Relaxed structures: YPdAs

In YPdAs, every Y atom was replaced by Sc, La or Lu. Each began in the structure of YPdAs, and the atoms and the lattice relaxed within its symmetry.

ScPdAs (Pnma), relaxed in PBEsol:
{"group": "Pnma", "cell": {"a": 6.626, "b": 3.924, "c": 7.66}, "sites": [["As", "4c", 0.2418, 0.25, 0.124], ["Pd", "4c", 0.1399, 0.25, 0.4388], ["Sc", "4c", 0.0354, 0.25, 0.8139]]}

LuPdAs (Pnma), relaxed in PBEsol:
{"group": "Pnma", "cell": {"a": 6.819, "b": 4.016, "c": 7.79}, "sites": [["As", "4c", 0.2461, 0.25, 0.1229], ["Lu", "4c", 0.0336, 0.25, 0.8115], ["Pd", "4c", 0.1397, 0.25, 0.4383]]}

LaPdAs (Pnma), held on the lattice of YPdAs, relaxed in r2SCAN:
{"group": "Pnma", "cell": {"a": 7.069, "b": 4.124, "c": 7.916}, "sites": [["As", "4c", 0.2215, 0.75, 0.6031], ["La", "4c", 0.0127, 0.25, 0.8041], ["Pd", "4c", 0.1751, 0.25, 0.422]]}

LaPdAs (Pnma), held on the lattice of YPdAs, relaxed in PBEsol:
{"group": "Pnma", "cell": {"a": 6.943, "b": 4.098, "c": 7.838}, "sites": [["As", "4c", 0.2215, 0.75, 0.6097], ["La", "4c", 0.0148, 0.25, 0.8108], ["Pd", "4c", 0.1611, 0.25, 0.4281]]}
